Relaxed structures from a DFT study of interstitial Cr in SiO2 (P3221)

They can include metastable forms and reference structures, such as a clean host or a free molecule. Learned potentials proposed many of the starting structures, and made any amorphous part.

A periodic cell (CrO108Si54, charge -1, atomic moments summing to 3.8 μB), relaxed in r2SCAN:
163
Lattice="7.3794 -4.2605 -10.8317 0 8.521 -10.8317 7.3794 4.2605 10.8317" pbc="T T T"
O 8.781 5.435 -17.398
O 5.623 3.677 -16.845
Si 6.214 2.344 -16.159
O 7.591 2.729 -15.421
O 7.612 5.996 -15.086
Si 8.672 2.088 -14.389
Si 11.13 6.236 -14.414
Si 6.179 6.253 -14.396
O 8.056 0.683 -13.859
O 10.645 4.848 -13.772
O 5.673 4.865 -13.751
O 11.23 7.352 -13.252
O 6.275 7.375 -13.236
O 8.874 3.075 -13.128
Si 7.21 -0.002 -12.676
Si 4.798 4.204 -12.565
Si 9.77 4.286 -12.522
O 8.746 5.457 -12.035
O 3.856 5.32 -11.891
O 6.408 1.079 -11.812
O 8.291 -0.754 -11.697
O 3.305 7.838 -11.501
O 13.098 7.872 -11.452
O 5.782 3.597 -11.446
O 8.12 7.93 -11.424
O 10.717 3.917 -11.279
Cr 9.895 0.692 -11.223
Si 3.802 6.485 -10.779
Si 8.687 6.539 -10.837
Si 13.582 6.482 -10.777
Si 6.311 2.265 -10.705
Si 11.087 2.521 -10.414
O 10.148 6.829 -10.225
O 5.252 6.738 -10.132
O 7.716 2.604 -10.017
O 7.686 -2.556 -9.808
O 7.718 6.003 -9.655
O 5.242 1.764 -9.599
O 2.772 6.049 -9.62
O 12.564 6.037 -9.602
Si 6.286 -2.24 -9.068
Si 3.772 2.002 -8.988
Si 6.272 6.224 -8.985
Si 1.315 6.272 -8.972
Si 11.092 6.352 -9.002
Si 8.813 2.173 -8.862
O 10.387 2.654 -8.893
O 5.742 4.841 -8.35
O 3.238 9.179 -8.417
O 8.112 9.182 -8.442
O 13.19 9.209 -8.312
O 8.458 0.703 -8.236
O 10.461 5.109 -8.238
O 6.479 -1.057 -8.002
O 11.201 7.556 -7.934
O 3.808 3.142 -7.844
O 6.349 7.341 -7.818
O 1.399 7.41 -7.826
O 8.437 3.267 -7.654
Si 7.368 0.058 -7.254
Si 4.775 4.259 -7.192
Si 2.35 8.563 -7.216
Si 7.241 8.552 -7.236
Si 12.166 8.61 -7.22
Si 9.561 4.315 -7.15
O 6.368 1.21 -6.746
O 3.871 5.452 -6.6
O 6.265 9.67 -6.605
O 11.244 9.786 -6.625
O 11.167 1.114 -6.518
O 13.796 5.481 -6.469
O 8.699 5.475 -6.416
O 3.347 7.969 -6.093
O 8.226 8.029 -6.067
O 3.141 -0.598 -5.979
O 8.113 -0.61 -5.984
O 5.63 3.608 -5.989
O 0.884 3.692 -5.956
O 10.566 3.654 -6.048
Si 6.239 2.203 -5.486
Si 3.699 -1.988 -5.379
Si 8.648 -1.998 -5.374
Si 1.316 2.257 -5.365
Si 11.1 2.281 -5.41
Si 3.766 6.554 -5.422
Si 8.7 6.66 -5.347
O 7.649 2.453 -4.751
O 12.572 2.508 -4.772
O 5.132 -1.758 -4.683
O 10.091 -1.763 -4.703
O 2.792 2.368 -4.74
O 5.182 6.71 -4.677
O 10.173 6.9 -4.726
O 5.238 1.44 -4.471
O 2.614 6.089 -4.415
O 10.057 10.16 -4.295
O 5.183 10.273 -4.281
O 10.131 1.781 -4.213
O 12.575 6.016 -4.215
O 7.715 6.248 -4.151
Si 3.852 1.711 -3.707
Si 8.66 1.981 -3.589
Si 13.562 2.011 -3.603
Si 11.118 6.277 -3.578
Si 8.607 10.396 -3.621
Si 6.224 6.197 -3.547
O 3.237 0.339 -3.108
O 5.962 4.667 -3.105
O 8.172 0.58 -2.954
O 10.525 4.892 -3.004
O 8.009 9.03 -3.015
O 13.07 0.628 -2.938
O 4.163 2.687 -2.49
O 8.716 3.09 -2.412
O 13.596 3.145 -2.44
O 8.756 11.437 -2.391
O 6.204 7.25 -2.308
O 11.231 7.317 -2.348
Si 4.821 4.121 -2.059
O 3.665 5.176 -2.008
Si 2.346 -0.176 -1.863
Si 7.215 0.012 -1.783
Si 12.152 -0.024 -1.774
Si 9.652 4.25 -1.801
Si 7.151 8.435 -1.763
O 1.416 0.994 -1.256
O 6.312 1.196 -1.18
O 11.207 1.108 -1.127
O 8.733 5.365 -1.093
O 6.276 9.62 -1.103
O 10.66 3.638 -0.692
O 5.647 3.716 -0.687
O 8.185 7.885 -0.643
Si 1.344 2.122 -0.123
Si 11.143 2.265 -0.004
Si 6.214 2.353 -0.049
Si 8.692 6.515 0.043
O 2.782 2.434 0.538
O 12.601 2.492 0.646
O 7.673 2.595 0.612
O 10.173 6.74 0.649
O 5.326 7 0.741
O 7.662 10.99 0.705
O 5.247 1.807 1.137
O 10.12 1.818 1.161
O 7.723 6.072 1.256
Si 3.782 2.025 1.758
Si 8.649 2.053 1.779
Si 6.256 6.363 1.881
O 10.614 4.89 2.509
O 5.679 4.969 2.469
O 8.212 9.151 2.526
O 3.812 3.169 2.896
O 8.717 3.141 2.975
O 6.37 7.394 3.133
Si 4.739 4.3 3.592
Si 9.637 4.281 3.645
Si 7.304 8.56 3.724
O 8.689 5.427 4.269
O 5.674 3.636 4.739
Si 6.186 2.26 5.395
O 7.633 2.491 6.076
O 7.659 6.055 6.619

A periodic cell (CrO108Si54, charge +1, atomic moments summing to 4 μB), relaxed in r2SCAN:
163
Lattice="7.3794 -4.2605 -10.8317 0 8.521 -10.8317 7.3794 4.2605 10.8317" pbc="T T T"
O 8.755 5.407 -17.418
O 5.791 3.716 -16.929
Si 6.359 2.403 -16.217
O 7.776 2.648 -15.532
O 7.704 6.037 -15.076
Si 8.746 2.023 -14.387
Si 11.15 6.248 -14.444
Si 6.24 6.252 -14.442
O 8.134 0.636 -13.84
O 5.747 4.847 -13.816
O 10.632 4.861 -13.799
O 6.268 7.354 -13.259
O 11.19 7.368 -13.277
O 8.811 3.082 -13.177
Si 7.19 0.001 -12.686
Si 4.77 4.268 -12.666
Si 9.723 4.278 -12.598
O 6.22 1.13 -12.064
O 3.853 5.44 -12.051
O 8.779 5.438 -11.997
O 8.123 -0.624 -11.522
O 5.657 3.627 -11.48
O 3.27 7.943 -11.487
O 10.657 3.7 -11.41
O 8.114 7.916 -11.438
O 13.029 7.903 -11.448
Si 8.668 -1.995 -10.862
Si 6.189 2.229 -10.879
Si 3.812 6.556 -10.881
Si 11.158 2.3 -10.785
Si 8.67 6.538 -10.821
Si 13.569 6.519 -10.818
O 7.683 2.419 -10.305
O 5.271 6.764 -10.233
O 10.12 6.8 -10.158
O 7.682 -2.482 -9.677
O 5.232 1.739 -9.673
O 7.697 5.985 -9.654
O 12.562 5.971 -9.659
O 2.803 6.08 -9.719
O 10.139 1.803 -9.625
Si 6.214 -2.255 -9.054
Si 8.627 1.955 -9.087
Si 1.357 6.306 -9.072
Si 3.775 1.99 -9.027
Si 6.228 6.252 -9.035
Si 11.107 6.253 -9.015
O 13.045 9.131 -8.452
O 8.131 0.578 -8.421
O 5.682 4.877 -8.399
O 3.244 9.138 -8.401
O 8.174 9.125 -8.391
O 10.507 4.876 -8.348
O 6.263 -1.169 -7.855
O 3.837 3.101 -7.853
O 8.551 3.112 -7.945
O 1.385 7.384 -7.872
O 6.296 7.37 -7.871
O 11.251 7.323 -7.81
Si 9.463 4.226 -7.268
Si 7.208 -0.019 -7.229
Si 4.764 4.259 -7.22
Si 2.321 8.53 -7.224
Si 7.229 8.517 -7.229
Si 12.162 8.535 -7.243
O 11.121 1.041 -6.571
O 6.29 1.139 -6.583
O 3.836 5.406 -6.567
O 13.941 5.506 -6.564
O 11.214 9.65 -6.582
O 6.293 9.658 -6.583
Cr 12.153 4.529 -6.486
O 8.614 5.366 -6.544
O 3.256 -0.628 -6.061
O 8.164 -0.616 -6.07
O 10.422 3.492 -6.122
O 5.706 3.645 -6.06
O 0.932 3.663 -6.055
O 3.249 7.906 -6.056
O 8.168 7.899 -6.062
Si 3.772 -2.01 -5.415
Si 8.696 -1.994 -5.422
Si 11.02 2.122 -5.402
Si 1.345 2.24 -5.406
Si 6.221 2.26 -5.421
Si 3.791 6.533 -5.409
Si 8.659 6.521 -5.399
O 5.233 -1.78 -4.775
O 10.162 -1.77 -4.789
O 7.685 2.504 -4.781
O 12.494 2.471 -4.815
O 10.168 6.692 -4.843
O 5.258 6.781 -4.782
O 2.771 2.486 -4.721
O 12.658 6.074 -4.317
O 10.15 10.26 -4.254
O 10.086 1.684 -4.193
O 5.241 1.77 -4.234
O 2.81 6.032 -4.219
O 7.706 6.058 -4.185
O 5.239 10.275 -4.236
Si 13.55 1.989 -3.653
Si 11.175 6.265 -3.651
Si 3.792 2.002 -3.57
Si 8.628 1.998 -3.573
Si 6.223 6.278 -3.584
Si 8.691 10.508 -3.613
O 3.258 0.611 -2.966
O 13.05 0.614 -2.983
O 5.681 4.892 -2.968
O 10.675 4.873 -3.001
O 8.151 9.129 -2.973
O 8.106 0.621 -2.942
O 13.63 3.135 -2.524
O 8.746 3.155 -2.456
O 11.212 7.399 -2.509
O 3.846 3.119 -2.401
O 6.272 7.38 -2.404
O 8.765 11.625 -2.447
Si 2.308 0.003 -1.814
Si 7.178 -0.007 -1.781
Si 12.117 0 -1.804
Si 4.774 4.283 -1.776
Si 9.707 4.291 -1.828
Si 7.218 8.535 -1.794
O 1.347 1.137 -1.187
O 6.252 1.159 -1.174
O 11.188 1.163 -1.186
O 8.793 5.463 -1.202
O 6.279 9.684 -1.165
O 3.857 5.439 -1.115
O 10.617 3.666 -0.651
O 5.729 3.678 -0.621
O 8.159 7.94 -0.62
Si 6.229 2.273 -0.004
Si 11.141 2.279 -0.015
Si 8.705 6.551 -0.009
O 2.756 2.495 0.601
O 7.693 2.488 0.632
O 12.612 2.52 0.601
O 10.161 6.778 0.641
O 5.222 6.817 0.723
O 7.647 11.022 0.663
O 5.226 1.755 1.148
O 10.158 1.77 1.162
O 7.7 6.035 1.157
Si 3.759 1.989 1.764
Si 8.693 1.991 1.801
Si 6.267 6.304 1.836
O 10.623 4.865 2.431
O 8.331 9.133 2.39
O 5.722 4.963 2.533
O 3.848 3.119 2.912
O 8.751 3.105 2.972
O 6.406 7.474 2.986
Si 4.765 4.232 3.61
Si 9.701 4.243 3.603
Si 7.465 8.555 3.588
O 8.78 5.399 4.251
O 5.691 3.626 4.781
Si 6.233 2.247 5.421
O 7.696 2.496 6.05
O 7.617 6.039 6.505

A periodic cell (CrO108Si54, charge +1, atomic moments summing to 4 μB), relaxed in r2SCAN:
163
Lattice="7.3794 -4.2605 -10.8317 0 8.521 -10.8317 7.3794 4.2605 10.8317" pbc="T T T"
O 8.733 5.393 -17.388
O 5.68 3.64 -16.903
Si 6.212 2.255 -16.276
O 7.698 2.466 -15.68
O 7.683 6.021 -15.048
Si 8.64 2.005 -14.457
Si 6.215 6.27 -14.422
Si 11.009 6.398 -14.446
O 8.142 0.627 -13.799
O 5.695 4.888 -13.779
O 10.409 5.027 -13.728
O 8.583 3.161 -13.314
O 6.276 7.402 -13.27
O 11.116 7.466 -13.262
Si 7.213 0 -12.629
Si 4.752 4.268 -12.623
Si 9.439 4.295 -12.591
O 6.273 1.139 -11.981
O 3.823 5.421 -11.985
O 8.533 5.403 -11.898
O 13.106 7.833 -11.559
O 8.169 -0.605 -11.474
O 5.669 3.64 -11.452
O 10.491 3.635 -11.516
O 3.238 7.918 -11.441
O 8.121 7.939 -11.427
Si 8.685 -1.985 -10.817
Si 6.22 2.264 -10.823
Si 11.079 2.258 -10.83
Si 3.769 6.532 -10.812
Si 8.619 6.565 -10.761
O 7.696 2.529 -10.226
O 10.136 6.714 -10.239
O 5.23 6.771 -10.168
O 12.597 5.968 -9.753
O 10.105 1.734 -9.668
O 7.688 -2.46 -9.637
O 5.278 1.764 -9.609
O 2.777 6.018 -9.643
O 7.685 6.105 -9.535
Si 11.153 6.227 -9.074
Si 6.216 -2.252 -9.018
Si 3.819 1.973 -8.962
Si 8.644 1.999 -9.029
Si 1.318 6.25 -9.002
Si 6.19 6.293 -8.959
O 8.084 0.628 -8.4
O 10.649 4.831 -8.439
O 3.231 9.138 -8.354
O 13.09 9.121 -8.415
O 5.669 4.901 -8.338
O 8.116 9.156 -8.337
O 8.739 3.118 -7.869
O 11.23 7.354 -7.917
O 6.223 -1.144 -7.842
O 3.854 3.092 -7.794
O 1.391 7.353 -7.822
O 6.216 7.405 -7.787
Si 9.702 4.258 -7.258
Si 12.143 8.512 -7.255
Si 7.148 0.022 -7.229
Si 4.764 4.263 -7.163
Si 2.311 8.514 -7.185
Si 7.185 8.536 -7.169
O 8.804 5.457 -6.668
O 6.233 1.181 -6.587
O 11.196 1.161 -6.581
O 13.631 5.404 -6.615
O 11.216 9.67 -6.619
O 3.821 5.397 -6.5
O 6.243 9.66 -6.499
O 8.069 -0.608 -6.062
O 0.748 3.645 -6.051
O 10.605 3.657 -6.062
O 3.266 -0.597 -6.046
O 5.719 3.682 -5.995
O 3.266 7.919 -6.01
O 8.131 7.905 -6.014
Si 8.728 6.516 -5.459
Si 3.794 -1.993 -5.449
Si 8.611 -1.979 -5.432
Si 1.3 2.272 -5.41
Si 6.218 2.27 -5.392
Si 11.142 2.28 -5.416
Si 3.778 6.533 -5.358
O 5.246 -1.774 -4.791
O 10.069 -1.658 -4.811
O 2.755 2.522 -4.758
O 7.691 2.471 -4.773
O 12.609 2.525 -4.793
O 10.17 6.766 -4.791
O 5.257 6.742 -4.692
O 7.746 5.895 -4.322
O 10.153 10.314 -4.294
O 5.219 1.77 -4.225
O 10.158 1.773 -4.235
O 12.624 6.026 -4.244
O 2.774 6.096 -4.164
O 5.097 10.325 -4.216
Si 3.755 2.007 -3.596
Si 8.693 1.996 -3.598
Si 13.597 2.011 -3.621
Si 6.334 6.145 -3.627
Si 11.159 6.263 -3.611
Si 8.722 10.545 -3.613
O 13.048 0.628 -2.993
O 10.626 4.883 -2.972
O 8.322 9.112 -2.978
O 3.233 0.628 -2.948
O 8.175 0.618 -2.939
O 5.757 4.835 -2.914
O 3.821 3.129 -2.433
O 8.748 3.128 -2.444
O 13.664 3.113 -2.442
O 6.559 7.288 -2.437
O 11.203 7.385 -2.448
Cr 4.767 8.276 -2.415
O 8.768 11.634 -2.426
Si 2.307 0.012 -1.778
Si 7.207 0.027 -1.787
Si 12.139 0.029 -1.805
Si 4.76 4.251 -1.772
Si 9.696 4.263 -1.805
Si 7.478 8.497 -1.779
O 6.274 1.184 -1.161
O 3.824 5.437 -1.193
O 8.769 5.417 -1.156
O 6.418 9.583 -1.18
O 1.354 1.145 -1.141
O 11.23 1.152 -1.112
O 5.654 3.659 -0.569
O 10.614 3.651 -0.627
O 8.353 7.933 -0.582
Si 6.21 2.269 0.037
Si 11.135 2.28 0.036
Si 8.745 6.493 0.047
Si 6.267 10.752 -0.027
O 2.773 2.495 0.647
O 5.162 6.791 0.629
O 7.674 2.51 0.668
O 12.601 2.523 0.652
O 10.189 6.704 0.704
O 7.697 11.018 0.656
O 7.642 6.047 1.133
O 5.226 1.742 1.205
O 10.129 1.766 1.194
Si 3.759 1.993 1.827
Si 8.668 2.005 1.839
Si 6.185 6.272 1.786
O 5.677 4.888 2.437
O 8.156 9.124 2.446
O 10.662 4.842 2.47
O 6.261 7.386 2.949
O 3.817 3.121 2.984
O 8.746 3.122 3.004
Si 4.75 4.273 3.614
Si 9.698 4.263 3.628
Si 7.203 8.517 3.604
O 8.769 5.422 4.252
O 5.679 3.659 4.793
Si 6.164 2.28 5.467
O 7.609 2.481 6.146
O 7.68 6.016 6.583

A periodic cell (CrO48Si24, charge +1, atomic moments summing to 4 μB), relaxed in r2SCAN:
73
Lattice="-4.9196 -8.521 0 -9.8392 0 0 0 0 -10.8317" pbc="T T T"
Si -13.32 -6.154 -10.808
Si -8.556 -6.243 -10.768
Si -6.045 -2.05 -10.798
Si -1.293 -2.091 -10.798
O -9.647 -1.691 -10.27
O -7.039 -6.104 -10.235
O -11.923 -5.854 -10.088
O -4.627 -1.908 -10.067
O -4.547 -6.78 -9.756
O -7.184 -2.488 -9.75
O -2.171 -2.581 -9.562
O -9.504 -6.684 -9.541
Si -6.014 -6.587 -9.075
Si -8.627 -2.212 -9.096
Si -10.971 -6.452 -8.913
Si -3.617 -2.335 -8.887
O -6.507 -7.997 -8.456
O -9.207 -3.577 -8.475
O -11.569 -7.849 -8.383
O -4.071 -3.716 -8.211
O -5.968 -5.489 -7.894
O -8.528 -1.102 -7.933
O -3.52 -1.148 -7.802
O -10.917 -5.398 -7.692
Si -12.496 -8.52 -7.241
Si -7.463 -8.51 -7.245
Si -9.973 -4.189 -7.189
Si -5.106 -4.351 -7.145
O -8.351 -7.281 -6.696
O -6.096 -3.2 -6.598
O -13.437 -7.416 -6.539
O -10.874 -3.068 -6.465
O -8.888 -4.751 -6.128
O -6.629 -0.667 -6.118
O -1.636 -0.552 -6.028
O -4.269 -4.97 -5.912
Si -8.429 -6.173 -5.529
Si -6.088 -2.039 -5.475
Si -3.67 -6.349 -5.331
Si -1.12 -1.916 -5.34
O -4.59 -1.831 -4.913
O -7 -5.998 -4.801
O -12.042 -6.09 -4.721
O -9.511 -1.649 -4.668
O -9.474 -6.662 -4.406
O -7.035 -2.474 -4.233
O -2.136 -2.384 -4.169
O -4.635 -6.911 -4.143
Si -10.885 -6.48 -3.678
Si -3.664 -2.267 -3.668
Si -6.108 -6.543 -3.583
Si -8.459 -2.169 -3.561
O -11.193 -7.905 -2.977
O -4.153 -3.662 -3.025
O -6.766 -7.886 -2.904
O -9.003 -3.48 -2.816
O -10.816 -5.363 -2.522
O -3.782 -1.13 -2.506
O -5.997 -5.435 -2.412
O -8.269 -0.984 -2.434
Si -12.105 -8.457 -1.799
Si -5.055 -4.26 -1.826
Si -9.965 -4.233 -1.766
Si -2.881 -0.012 -1.81
Cr -5.002 -8.405 -1.334
O -13.054 -7.272 -1.167
O -5.986 -3.117 -1.176
O -8.648 -7.383 -1.096
O -11.028 -3.197 -1.122
O -4.077 -4.838 -0.669
O -1.923 -0.735 -0.67
O -9.051 -4.855 -0.588
O -6.384 -0.596 -0.591

A periodic cell (CrO108Si54, charge +1, atomic moments summing to 4 μB), relaxed in r2SCAN:
163
Lattice="7.3794 -4.2605 -10.8317 0 8.521 -10.8317 7.3794 4.2605 10.8317" pbc="T T T"
O 8.673 5.394 -17.425
O 5.736 3.677 -16.912
Si 6.269 2.286 -16.307
O 7.729 2.496 -15.66
O 7.673 5.987 -15.087
Si 6.206 6.234 -14.474
Si 11.137 6.242 -14.451
Si 8.669 1.993 -14.445
O 8.117 0.618 -13.818
O 5.688 4.865 -13.803
O 10.624 4.862 -13.791
O 8.723 3.119 -13.289
O 6.302 7.369 -13.333
O 11.181 7.378 -13.3
Si 7.205 -0.012 -12.643
Si 4.767 4.253 -12.629
Si 9.666 4.255 -12.639
O 6.273 1.13 -11.988
O 3.819 5.387 -11.988
O 8.739 5.401 -11.992
O 8.149 -0.631 -11.487
O 5.695 3.631 -11.462
O 10.593 3.624 -11.471
O 3.247 7.9 -11.502
O 13.06 7.89 -11.491
O 8.113 7.884 -11.444
Si 8.664 -2.015 -10.846
Si 11.091 2.248 -10.809
Si 6.23 2.251 -10.823
Si 3.764 6.524 -10.838
Si 8.667 6.505 -10.814
Si 13.582 6.512 -10.842
O 7.697 2.484 -10.194
O 5.228 6.75 -10.2
O 10.127 6.765 -10.183
O 12.582 5.996 -9.681
O 2.761 6.053 -9.662
O 7.692 -2.495 -9.65
O 5.243 1.747 -9.641
O 10.149 1.786 -9.588
O 7.676 5.988 -9.646
Si 6.239 -2.272 -8.993
Si 3.803 2.001 -8.973
Si 8.662 1.996 -8.992
Si 1.287 6.249 -9.044
Si 6.21 6.237 -9.021
Si 11.128 6.242 -9.026
O 8.13 0.611 -8.365
O 5.672 4.859 -8.379
O 10.579 4.865 -8.39
O 3.142 9.121 -8.372
O 8.133 9.117 -8.394
O 13.083 9.114 -8.4
O 11.219 7.347 -7.85
O 6.268 7.354 -7.854
O 6.283 -1.157 -7.821
O 3.876 3.059 -7.764
O 8.7 3.111 -7.824
O 1.301 7.334 -7.846
Si 7.211 0.001 -7.183
Si 4.777 4.258 -7.177
Si 9.653 4.258 -7.211
Si 2.221 8.491 -7.205
Si 7.201 8.503 -7.217
Si 12.146 8.512 -7.235
O 11.229 1.165 -6.61
O 3.817 5.397 -6.56
O 8.714 5.395 -6.559
O 13.686 5.427 -6.642
O 6.27 9.657 -6.587
O 11.192 9.651 -6.61
O 6.295 1.157 -6.521
O 3.182 -0.644 -6.1
O 0.744 3.62 -6.098
O 10.605 3.652 -6.053
O 8.155 -0.613 -6.022
O 5.729 3.683 -6.002
O 3.161 7.886 -6.036
O 8.126 7.888 -6.039
Si 1.263 2.227 -5.478
Si 3.738 -2.013 -5.446
Si 8.665 -2.019 -5.418
Si 6.227 2.286 -5.366
Si 11.151 2.27 -5.431
Si 3.72 6.516 -5.402
Si 8.637 6.503 -5.392
O 2.757 2.417 -4.902
O 5.2 -1.779 -4.804
O 10.14 -1.812 -4.802
O 12.61 2.509 -4.791
O 5.179 6.783 -4.758
O 7.673 2.538 -4.69
O 10.095 6.732 -4.741
O 10.154 1.765 -4.253
O 12.64 6.078 -4.309
O 10.126 10.265 -4.271
O 5.21 1.804 -4.198
O 2.766 5.987 -4.209
O 7.619 5.981 -4.232
O 5.227 10.284 -4.249
Si 3.692 1.954 -3.677
Si 11.195 6.286 -3.653
Si 8.72 2.028 -3.575
Si 13.601 1.986 -3.625
Si 6.158 6.255 -3.6
Si 8.663 10.507 -3.641
O 3.188 0.577 -3.017
O 13.07 0.598 -3
O 10.804 4.849 -3.021
O 8.11 9.116 -3.034
O 8.185 0.687 -2.872
O 5.566 4.879 -2.917
O 3.607 3.111 -2.534
O 11.218 7.364 -2.45
O 13.658 3.091 -2.446
O 8.856 3.206 -2.428
O 6.287 7.334 -2.403
O 8.725 11.592 -2.443
Si 2.278 -0.03 -1.821
Si 7.211 -0.034 -1.803
Si 12.136 -0.013 -1.831
Si 4.515 4.218 -1.843
Si 9.919 4.287 -1.827
Si 7.215 8.528 -1.829
O 6.184 1.047 -1.177
O 1.348 1.117 -1.17
O 11.221 1.15 -1.182
O 9.007 5.502 -1.168
O 6.273 9.65 -1.174
Cr 7.213 4.52 -1.136
O 3.66 5.351 -1.119
O 5.483 3.486 -0.704
O 8.214 7.956 -0.683
O 10.757 3.668 -0.625
Si 6.081 2.111 0.009
Si 11.17 2.237 0.006
Si 8.79 6.644 0.026
O 7.55 2.445 0.609
O 2.752 2.49 0.615
O 5.225 6.683 0.564
O 7.666 11.009 0.622
O 12.603 2.472 0.683
O 10.202 6.886 0.721
O 10.063 1.773 1.083
O 7.711 6.046 1.089
O 5.14 1.648 1.206
Si 3.683 1.972 1.829
Si 8.617 1.974 1.76
Si 6.231 6.248 1.756
O 5.721 4.859 2.405
O 10.582 4.872 2.411
O 8.169 9.095 2.388
O 3.808 3.125 2.95
O 8.691 3.121 2.889
O 6.273 7.381 2.901
Si 9.634 4.241 3.564
Si 4.765 4.264 3.581
Si 7.216 8.516 3.56
O 8.668 5.373 4.184
O 5.688 3.639 4.748
Si 6.212 2.263 5.402
O 7.679 2.514 6.024
O 7.683 6.011 6.563

A periodic cell (CrO48Si24, charge +3, atomic moments summing to 2.7 μB), relaxed in r2SCAN:
73
Lattice="-4.9196 -8.521 0 -9.8392 0 0 0 0 -10.8317" pbc="T T T"
Si -1.2 -2.042 -10.792
O -7.067 -6.149 -10.256
O -4.495 -1.702 -10.339
O -11.943 -6.036 -10.198
O -9.655 -1.798 -9.862
O -6.933 -2.345 -9.776
O -9.494 -6.904 -9.672
O -4.556 -6.84 -9.687
O -2.119 -2.131 -9.367
Si -10.943 -6.555 -9.052
Si -6.014 -6.507 -9.117
Si -8.295 -2.343 -9.022
Si -3.763 -2.092 -8.978
O -6.545 -7.969 -8.411
O -8.702 -3.755 -8.394
O -11.541 -7.874 -8.322
O -4.203 -3.48 -8.337
Cr -10.568 -1.268 -8.136
O -5.991 -5.405 -7.951
O -10.765 -5.364 -7.946
O -8.54 -1.14 -7.863
O -3.816 -0.892 -7.882
Si -7.714 -8.358 -7.254
Si -9.77 -4.304 -7.298
Si -12.469 -8.462 -7.156
Si -5.135 -4.234 -7.225
O -10.616 -2.898 -6.907
O -13.501 -7.387 -6.573
O -6.154 -3.155 -6.59
O -8.391 -7.177 -6.501
O -1.65 -0.745 -6.413
O -4.176 -4.85 -6.092
O -6.693 -0.666 -6.027
O -9.078 -4.755 -5.935
Si -11.004 -2.062 -5.482
Si -3.645 -6.218 -5.42
Si -6.212 -2.069 -5.378
Si -8.506 -6.113 -5.258
O -11.976 -5.994 -4.888
O -7.043 -5.891 -4.663
O -4.751 -1.846 -4.741
O -9.668 -1.71 -4.713
O -2.312 -2.674 -4.598
O -9.535 -6.692 -4.181
O -4.595 -6.708 -4.218
O -7.244 -2.572 -4.248
Si -11.058 -6.515 -3.655
Si -3.662 -2.416 -3.702
Si -6.042 -6.509 -3.541
Si -8.655 -2.267 -3.541
O -11.618 -7.934 -3.14
O -6.589 -7.951 -3.05
O -4.103 -3.804 -3.023
O -9.298 -3.597 -2.906
O -3.376 -1.338 -2.538
O -11.078 -5.454 -2.425
O -8.521 -1.162 -2.376
O -5.986 -5.495 -2.292
Si -12.47 -8.483 -1.889
Si -2.559 -0.112 -1.894
Si -5.03 -4.302 -1.787
Si -10.094 -4.383 -1.744
O -5.937 -3.062 -1.272
O -8.461 -7.572 -1.19
O -13.368 -7.326 -1.219
O -10.988 -3.336 -0.852
O -6.516 -0.513 -0.762
O -9.063 -5.045 -0.701
O -1.572 -0.705 -0.719
O -4.121 -4.832 -0.552
Si -5.958 -1.891 -0.183
Si -8.53 -6.422 -0.061
Si -13.403 -6.252 -0.021

A periodic cell (CrO48Si24, charge +3, atomic moments summing to 2.7 μB), relaxed in r2SCAN:
73
Lattice="-4.9196 -8.521 0 -9.8392 0 0 0 0 -10.8317" pbc="T T T"
Si -8.5 -6.101 -10.819
O -12.073 -5.977 -10.177
O -9.769 -1.905 -10.166
O -4.759 -1.665 -10.179
O -4.691 -6.801 -9.767
O -9.551 -6.741 -9.793
O -7.147 -5.648 -9.815
O -2.363 -2.681 -9.749
O -7.198 -2.454 -9.666
Si -10.989 -6.487 -9.098
Si -3.761 -2.288 -9.088
Si -6.052 -6.657 -8.985
Si -8.713 -2.086 -9.034
Cr -6.903 -4.038 -8.592
O -6.734 -7.996 -8.507
O -4.536 -3.672 -8.529
O -11.476 -7.858 -8.405
O -8.774 -3.585 -8.232
O -10.802 -5.327 -7.976
O -8.614 -0.915 -7.979
O -3.596 -1.296 -7.834
O -5.933 -5.536 -7.71
Si -12.451 -8.441 -7.266
Si -2.681 -0.094 -7.251
Si -9.92 -4.305 -7.134
Si -4.915 -4.332 -7.071
O -8.487 -7.432 -6.622
O -13.289 -7.266 -6.56
O -6.114 -3.294 -6.627
O -10.818 -3.1 -6.608
O -6.667 -0.759 -6.204
O -1.641 -0.623 -6.155
O -8.954 -4.957 -6.043
O -3.851 -4.774 -6.021
Si -8.435 -6.364 -5.399
Si -6.138 -2.056 -5.438
Si -10.964 -1.968 -5.434
Si -13.237 -6.212 -5.336
O -6.928 -6.138 -4.868
O -4.639 -1.865 -4.91
O -11.759 -6.013 -4.761
O -9.509 -1.711 -4.81
O -7.098 -2.532 -4.253
O -2.167 -2.443 -4.302
O -9.37 -6.864 -4.187
O -4.44 -6.62 -4.197
Si -3.62 -2.142 -3.661
Si -10.837 -6.615 -3.563
Si -5.946 -6.489 -3.622
Si -8.566 -2.255 -3.618
O -11.5 -7.984 -3.016
O -9.121 -3.642 -3.018
O -6.373 -7.883 -2.935
O -4.121 -3.457 -2.875
O -3.579 -0.875 -2.641
O -6.004 -5.294 -2.532
O -8.511 -1.144 -2.446
O -10.75 -5.59 -2.321
Si -12.532 -8.465 -1.87
Si -7.446 -8.435 -1.867
Si -9.976 -4.275 -1.814
Si -5.109 -4.161 -1.824
O -13.421 -7.249 -1.288
O -11.048 -3.225 -1.232
O -6.118 -3.062 -1.16
O -8.105 -7.149 -1.114
O -1.824 -0.731 -0.666
O -4.256 -4.798 -0.596
O -8.975 -4.692 -0.581
O -6.78 -0.517 -0.584
Si -3.654 -6.198 -0.071
Si -1.363 -2.138 -0.071
Si -6.159 -1.885 -0.083
